Relaxed structures: Fe2Pd6Cu

Films of Fe2Pd6Cu were cut with (001) or (010) faces. Each has the bulk's composition, and bare surfaces. Indices refer to the conventional cell of the ordered crystal (Fmmm). On the tetragonal axes of the simpler crystal in which Fe and Cu aren't told apart, (001) is of the type {110} and (010) is of the type {001}. The in-plane lattice was held at the bulk's, and all atoms relaxed.

The (001) surface of Fe2Pd6Cu (Fmmm), 11.6 Å film, spin-polarized, relaxed in PBEsol:
18
Lattice="3.8845 0 0 -1.9423 5.4483 0 0 0 22.7363" pbc="T T F"
Pd 1.942 1.651 6.497
Pd 0 3.798 6.497
Fe 0 0 6.654
Pd 0 1.756 8.442
Pd 1.942 3.692 8.442
Cu 1.942 0 8.47
Fe 0 0 10.335
Pd 1.942 1.7 10.416
Pd 0 3.748 10.416
Pd 0 1.7 12.32
Pd 1.942 3.748 12.32
Fe 1.942 0 12.402
Cu 0 0 14.266
Pd 1.942 1.756 14.294
Pd 0 3.692 14.294
Fe 1.942 0 16.082
Pd 0 1.651 16.239
Pd 1.942 3.798 16.239

The (001) surface of Fe2Pd6Cu (Fmmm), 11.6 Å film, spin-polarized, relaxed in r2SCAN:
18
Lattice="3.9939 0 0 -1.997 5.3231 0 0 0 22.7363" pbc="T T F"
Pd 1.997 1.598 6.388
Pd 0 3.725 6.388
Fe 0 0 6.519
Cu 1.997 0 8.394
Pd 0 1.703 8.37
Pd 1.997 3.62 8.37
Fe 0 0 10.276
Pd 1.997 1.634 10.401
Pd 0 3.689 10.401
Pd 0 1.634 12.335
Pd 1.997 3.689 12.335
Fe 1.997 0 12.46
Cu 0 0 14.342
Pd 1.997 1.703 14.367
Pd 0 3.62 14.367
Fe 1.997 0 16.217
Pd 0 1.598 16.348
Pd 1.997 3.725 16.348

The (010) surface of Fe2Pd6Cu (Fmmm), 10.9 Å film, spin-polarized, relaxed in PBEsol:
18
Lattice="3.8845 0 0 -1.9423 5.8237 0 0 0 21.9267" pbc="T T F"
Pd 0 0 6.512
Pd 1.942 1.953 6.564
Pd 0 3.871 6.564
Cu 1.942 0 8.238
Fe 0 1.875 8.215
Fe 1.942 3.949 8.215
Pd 1.942 1.961 9.943
Pd 0 3.862 9.943
Pd 0 0 9.987
Pd 1.942 0 11.94
Pd 0 1.961 11.983
Pd 1.942 3.862 11.983
Cu 0 0 13.688
Fe 1.942 1.875 13.711
Fe 0 3.949 13.711
Pd 1.942 0 15.415
Pd 0 1.953 15.363
Pd 1.942 3.871 15.363

The (010) surface of Fe2Pd6Cu (Fmmm), 10.9 Å film, spin-polarized, relaxed in r2SCAN:
18
Lattice="3.9939 0 0 -1.997 5.9738 0 0 0 21.9267" pbc="T T F"
Pd 0 0 6.604
Pd 1.997 2.018 6.685
Pd 0 3.956 6.685
Cu 1.997 0 8.291
Fe 0 1.889 8.272
Fe 1.997 4.085 8.272
Pd 1.997 2.021 9.943
Pd 0 3.953 9.943
Pd 0 0 10.005
Pd 1.997 0 11.922
Pd 0 2.021 11.984
Pd 1.997 3.953 11.984
Cu 0 0 13.635
Fe 1.997 1.889 13.655
Fe 0 4.085 13.655
Pd 0 2.018 15.241
Pd 1.997 3.956 15.241
Pd 1.997 0 15.323
